Crystal record: YGaN2 (P2/m)

YGaN2 was modelled from ScAlN2 (P2/m; itself made from ScN by substitution) by replacing Al by Ga, then replacing Sc by Y.

Method
The geometry is from r2SCAN (our DFT code, 500 eV cutoff) under symmetry constraints. Values from the hybrid HSE06 (our DFT code) and PBEsol (our DFT code) follow a separate relaxation.

Computing times, on virtual CPUs of a shared Intel Xeon server
Method | k-points | One run
r2SCAN (our DFT code) | 5×8×3 | 1.7 min on 1 CPU
PBEsol (our DFT code) | 5×8×3 | 72 s on 1 CPU
r2SCAN+D3(BJ)-ATM (our DFT code) | 5×8×3 | 50 s on 1 CPU
OFR2 (VASP) | 5×8×3 | not given
r2SCAN0 (our DFT code) | 3×5×2 | 2.2 min on 1 CPU
HSE06 (our DFT code) | 3×5×2 | 1.9 min on 1 CPU
One run is the wall time to compute the 12-atom cell from scratch, at fixed geometry with those k-points, plus any analysis of its bands, orbitals and charges, which differs between methods. Semilocal runs correct the energies, forces and stresses of r2SCAN0 (our DFT code) and HSE06 (our DFT code) for a coarse k-mesh, and a single run's time leaves them out.

A machine-learned potential finds that this structure, once disturbed, distorts and gains at least 117 meV per atom. The HSE06 k-mesh is coarse, which can put its gap about 0.05 eV off.

Structure
The crystal is monoclinic (P2/m). Its primitive cell in extended XYZ format, in Å:
12
Lattice="0 -0.142 5.6274 3.2514 0 0 0 7.9952 -0.0374" pbc="T T T"
N 0 3.998 -0.019
N 0 1.154 3.603
N 0 6.699 1.987
N 1.626 3.927 2.795
N 1.626 1.365 1.062
N 1.626 6.488 4.528
Ga 0 5.361 3.72
Ga 0 2.492 1.87
Ga 1.626 -0.071 2.814
Y 0 0 0
Y 1.626 5.25 1.019
Y 1.626 2.603 4.571

Properties
Property | Method and value
Band gap (eV) | r2SCAN gives 1.33, HSE06 gives 2.04, PBEsol gives 0.90
Formation energy (eV/atom) | r2SCAN gives −0.926, HSE06 gives −0.809, PBEsol gives −0.870
Volume per atom (Å³) | r2SCAN gives 12.19, HSE06 gives 12.07, PBEsol gives 12.02
Bulk modulus (GPa) | HSE06 gives 178, PBEsol gives 174

In r2SCAN the gap is direct; the valence edge is mainly N p; the conduction edge is mainly Ga s and N s. r2SCAN0 typically makes a semiconductor's gap 0.7 eV too wide. The hybrid r2SCAN0 in our DFT code disagrees on the band gap, giving 3.09 eV.

Stability
At 0 K, r2SCAN finds it unstable, with imaginary vibration at the zone centre (down to 285i cm⁻¹).